Computed properties of NaP2BiSe6 (P21)

NaP2BiSe6 was built from KP2BiSe6 (P21) by replacing K by Na.

Method
Structure relaxed by PBE in the program Quantum ESPRESSO. Also run on that structure: the hybrid HSE06@PBE (GPAW).

Computing times, on virtual CPUs of a shared server
Method | k-points | One run
PBE (Quantum ESPRESSO) | 3×3×2 | 3 min on 8 CPUs
r2SCAN (VASP) | 3×3×2 | not given
HSE06@PBE (GPAW) | 2×2×1 | not given
One run is the wall time to compute the 20-atom cell from scratch, at fixed geometry with those k-points, plus any analysis of its bands, orbitals and charges, which differs between methods.

The HSE06@PBE k-mesh misses a band edge, which was reached by a step of 0.16 eV along the PBE bands. Spin-orbit coupling is left out of the properties listed below, though the crystal holds Bi. The formation energy's elemental references include orthorhombic P.

Properties
Method | Band gap (eV) | Formation energy (eV/atom) | Volume per atom (Å³)
PBE | 1.69 | −0.360 | 26.82
HSE06@PBE | 2.52 | n/a | n/a

In PBE the gap is indirect; the valence edge is mainly Se p; the conduction edge is mainly Se p and Bi p. Local-orbital PBE+D4 in the program CP2K has no result, as its relaxation didn't settle in 14 steps.

Stability
At 0 K, the machine-learned potential PET-OMat-S finds no imaginary vibration in a supercell of 80 atoms.

Structure
The crystal is monoclinic (P21). Its primitive cell in extended XYZ format, in Å:
20
Lattice="7.0438 0 -0.0604 0 7.5989 0 -0.3655 0 10.0253" pbc="T T T"
P 4.536 1.872 8.104
P 2.142 5.671 1.861
P 1.217 7.318 3.13
P 5.461 3.519 6.835
Na 4.838 7.379 4.977
Na 1.84 3.579 4.988
Se 4.491 2.82 0.088
Se 0.764 6.536 5.081
Se 6.26 0.435 8.19
Se 2.738 1.35 2.995
Se 3.891 4.879 2.886
Se 3.941 5.149 6.97
Se 0.155 4.267 8.105
Se 6.523 0.467 1.86
Se 5.914 2.736 4.884
Se 2.187 6.619 9.877
Se 0.419 4.234 1.775
Se 2.787 1.08 7.079
Bi 5.173 5.597 9.594
Bi 1.506 1.797 0.371